Relaxed structures: Sn3PtSe8

Biaxial strain was applied to Sn3PtSe8 in the (0001) plane. Positive strain is tensile. Indices refer to the conventional cell of the ordered crystal (P-3m1). The atoms and the rest of the lattice relaxed, so that the only stress is the imposed one.

Sn3PtSe8 (P-3m1), -2% biaxial strain in the (0001) plane, relaxed in rev-vdW-DF2 (VASP):
{"group": "P-3m1", "cell": {"a": 3.77, "c": 23.721}, "sites": [["Pt", "1a", 0, 0, 0], ["Se", "2d", "1/3", "2/3", 0.1677], ["Se", "2d", "1/3", "2/3", 0.4311], ["Se", "2d", "1/3", "2/3", 0.6944], ["Se", "2d", "1/3", "2/3", 0.9454], ["Sn", "1b", 0, 0, 0.5], ["Sn", "2c", 0, 0, 0.237]]}

Sn3PtSe8 (P-3m1), -1% biaxial strain in the (0001) plane, relaxed in rev-vdW-DF2 (VASP):
{"group": "P-3m1", "cell": {"a": 3.809, "c": 23.418}, "sites": [["Pt", "1a", 0, 0, 0], ["Se", "2d", "1/3", "2/3", 0.1665], ["Se", "2d", "1/3", "2/3", 0.4307], ["Se", "2d", "1/3", "2/3", 0.6948], ["Se", "2d", "1/3", "2/3", 0.9455], ["Sn", "1b", 0, 0, 0.5], ["Sn", "2c", 0, 0, 0.2362]]}

Sn3PtSe8 (P-3m1), +1% biaxial strain in the (0001) plane, relaxed in rev-vdW-DF2 (VASP):
{"group": "P-3m1", "cell": {"a": 3.886, "c": 22.774}, "sites": [["Pt", "1a", 0, 0, 0], ["Se", "2d", "1/3", "2/3", 0.1639], ["Se", "2d", "1/3", "2/3", 0.4298], ["Se", "2d", "1/3", "2/3", 0.6956], ["Se", "2d", "1/3", "2/3", 0.9457], ["Sn", "1b", 0, 0, 0.5], ["Sn", "2c", 0, 0, 0.2345]]}

Sn3PtSe8 (P-3m1), +2% biaxial strain in the (0001) plane, relaxed in rev-vdW-DF2 (VASP):
{"group": "P-3m1", "cell": {"a": 3.924, "c": 22.417}, "sites": [["Pt", "1a", 0, 0, 0], ["Se", "2d", "1/3", "2/3", 0.1629], ["Se", "2d", "1/3", "2/3", 0.4292], ["Se", "2d", "1/3", "2/3", 0.6955], ["Se", "2d", "1/3", "2/3", 0.9457], ["Sn", "1b", 0, 0, 0.5], ["Sn", "2c", 0, 0, 0.234]]}

Sn3PtSe8 (P-3m1), +2% biaxial strain in the (0001) plane, other dimensions held, relaxed in rev-vdW-DF2 (VASP):
{"group": "P-3m1", "cell": {"a": 3.924, "c": 23.121}, "sites": [["Pt", "1a", 0, 0, 0], ["Se", "2d", "1/3", "2/3", 0.1633], ["Se", "2d", "1/3", "2/3", 0.4312], ["Se", "2d", "1/3", "2/3", 0.6989], ["Se", "2d", "1/3", "2/3", 0.9471], ["Sn", "1b", 0, 0, 0.5], ["Sn", "2c", 0, 0, 0.2326]]}
